Magnetic moments of FeMoO3F2 (Cmcm)

The starting structure is that of CuWO3F2 (P21/m), with Cu replaced by Fe, and W replaced by Mo.

VASP relaxed the atoms and the lattice in PBE+U, with PBE PAW potentials (O, F, Fe_pv, Mo_pv), a 520 eV cutoff, Gaussian smearing of 0.05 eV, U = 5.3 eV on Fe d, U = 4.38 eV on Mo d and 5×3×2 k-points along the computed cell's own vectors. r2SCAN was run once at that geometry, with no U, from the same starting spins. The spins are collinear and spin–orbit coupling is left out, so no moment has an orbital part. An atom's moment is the part within a sphere round it, so the atoms' moments needn't add up to the cell's. In a test, such moments on V to Ni lay typically 0.2 to 0.4 μB from measured ordered moments. In a test, a search of spin orders like the one below ended with antiparallel spins for three in four known antiferromagnets, and with parallel ones for seven in eight ferromagnets.

Computing times, on virtual CPUs of a shared Intel Xeon server
Method | k-points | Work | Runs | Total CPU time
PBE+U (VASP) | 5×3×2 | 1 cell of 28 atoms, relaxed | 10 | 15 h
r2SCAN (VASP) | 5×3×2 | 1 cell of 28 atoms, fixed geometry | 1 | 5 h
A total includes any relaxation, mostly from another method's geometry, and further runs for band edges, spin states, other properties or references, whose cells and meshes can differ.

The PBE+U formation energy is against the pure elements, each relaxed by the same method but with no U on Fe or Mo. It includes the fitted corrections of Wang et al. (2021) that the Materials Project uses: −0.687 eV for each O, −0.462 eV for each F, −2.256 eV for each Fe and −3.202 eV for each Mo. In a test on known compounds, such values lay typically 0.05 eV per atom from measured enthalpies, and over 0.18 in one case of ten. It doesn't show whether the crystal is stable against other compounds.

The crystal is orthorhombic (Cmcm). Its 28-atom cell in POSCAR format:
FeMoO3F2
1.0
-1.6008 0 5.2606
7.3067 0 -0.3185
0 9.9341 0
O F Fe Mo
12 8 4 4
Direct
0.8241 0.081 0.6155
0.1759 0.419 0.3846
0.1759 0.419 0.1154
0.8719 0.093 0.25
0.1281 0.407 0.75
0.8241 0.081 0.8846
0.8241 0.581 0.6155
0.1759 0.919 0.3846
0.1759 0.919 0.1154
0.8719 0.593 0.25
0.1281 0.907 0.75
0.8241 0.581 0.8846
0.3597 0.2149 0.8931
0.6403 0.2851 0.1069
0.6403 0.2851 0.3931
0.3597 0.2149 0.6069
0.3597 0.7149 0.8931
0.6403 0.7851 0.1069
0.6403 0.7851 0.3931
0.3597 0.7149 0.6069
0.5 0 0.5
0.5 0 0
0.5 0.5 0.5
0.5 0.5 0
0.9618 0.3654 0.25
0.0382 0.1346 0.75
0.9618 0.8654 0.25
0.0382 0.6346 0.75

Spin moments in μB, in the same order of atoms:
PBE+U: 0.00 0.00 0.00 0.00 0.00 0.00 0.00 0.00 0.00 0.00 0.00 0.00 0.00 0.00 0.00 0.00 0.00 0.00 0.00 0.00 3.77 −3.77 −3.77 3.77 0.00 0.00 0.00 0.00
r2SCAN: 0.01 −0.01 0.01 0.00 0.00 −0.01 −0.01 0.01 −0.01 0.00 0.00 0.01 0.00 0.00 0.00 0.00 0.00 0.00 0.00 0.00 3.69 −3.69 −3.69 3.69 0.00 0.00 0.00 0.00

Property | Method and value
Net spin moment of the 28-atom cell | PBE+U gives 0.00 μB, r2SCAN gives 0.00 μB
Formation energy | PBE+U gives −2.259 eV/atom
Volume | PBE+U gives 13.46 Å³ per atom

In PBE+U the state given has antiparallel spins that cancel, and a gap at the computed k-points. Its spins started with sizes of 5 μB on Fe. The cell was doubled to hold this order. The crystal was first relaxed from a start with parallel spins, and two other patterns of signs were then tried at that geometry. The lower lay 4 meV per atom of Fe below the first state, so it was relaxed in its turn and is the one given. The first had parallel spins, with a net moment of 16.00 μB for this cell. So small a difference leaves the true order open. The relaxation kept the symmetry of the atoms and their starting spins. Any distortions of under 0.02 Å were then averaged out. The crystal started in the space group P21/m and ended in Cmcm. That change may belong to this one state at 0 K, and need not be seen in a sample.